Crystal record: CaYPt2 (Amm2)

The starting structure is a calculated one from the Alexandria database (agm003191808).

How was it computed?
Structure relaxed by r2SCAN in our DFT code. Relaxed separately: PBEsol (our DFT code).

Computing times, on virtual CPUs of a shared AMD EPYC server
Method | k-points | One run
r2SCAN (our DFT code) | 9×11×11 | 97 s on 1 CPU
PBEsol (our DFT code) | 9×11×11 | 72 s on 1 CPU
SCAN+rVV10 (VASP) | 9×11×11 | not given
r2SCAN+rVV10 (VASP) | 9×11×11 | not given
HSE06 (our DFT code) | 7×9×9 | 69 s on 6 CPUs
One run is the wall time to compute the 4-atom cell from scratch, at fixed geometry with those k-points, plus any analysis of its bands, orbitals and charges, which differs between methods.

The plasma energy is the unscreened one, from the bands' slopes on the Fermi surface, which was sampled on a fine grid of its own, and not on the k-mesh. It is not the plasmon's energy, which is shifted by transitions between bands. Among metals that have been measured, Drude fits to optical data mostly come within 10% of such values for simple and noble metals. They are up to about 40% lower for transition metals and their compounds, and lower still for strongly correlated ones. The mean over directions is a root mean square. Spin-orbit coupling can matter with Pt: in tests on metals with 5d elements, it lowered the plasma energy by 5% typically and 17% at most. The resistivity is only the part that phonons cause in a perfect, ordered crystal, by the Boltzmann equation with harmonic phonons and no thermal expansion. In tests, half of 74 compounds measured 1.1 to 2 times r2SCAN's value, or 1.2 to 2.1 times PBEsol's, in part from their defects. A quarter measured more, carbides often several times as much, and a few about a third less than was computed. Spin-orbit coupling is left out, and can matter with Pt: in tests with Ta, W, Re, Ir and Pt, leaving it out put the resistivity 4 to 36% low. The mean over directions is the inverse of the mean conductivity, and is near a polycrystal's value.

What does the calculation predict?
Method | Formation energy (eV/atom) | Volume per atom (Å³) | Resistivity from phonons at 300 K (mean over directions), in μΩ cm | Drude plasma energy (mean over directions), in eV
r2SCAN | −1.162 | 22.39 | 13.5 | 4.25
PBEsol | −1.010 | 21.78 | 13.6 | 4.21

It has no band gap in r2SCAN. It has none in HSE06 either.

What is known of its stability?
At 0 K, r2SCAN finds no imaginary vibration in a supercell of 192 atoms.

Where are the atoms?
data_CaYPt2
_symmetry_space_group_name_H-M 'Amm2'
_symmetry_Int_Tables_number 38
_cell_length_a 4.318
_cell_length_b 3.887
_cell_length_c 10.67
_cell_angle_alpha 90
_cell_angle_beta 90
_cell_angle_gamma 90
loop_
_atom_site_label
_atom_site_fract_x
_atom_site_fract_y
_atom_site_fract_z
Ca1 0 0 0.9997
Y1 0.5 0 0.282
Pt1 0 0 0.725
Pt2 0.5 0 0.5601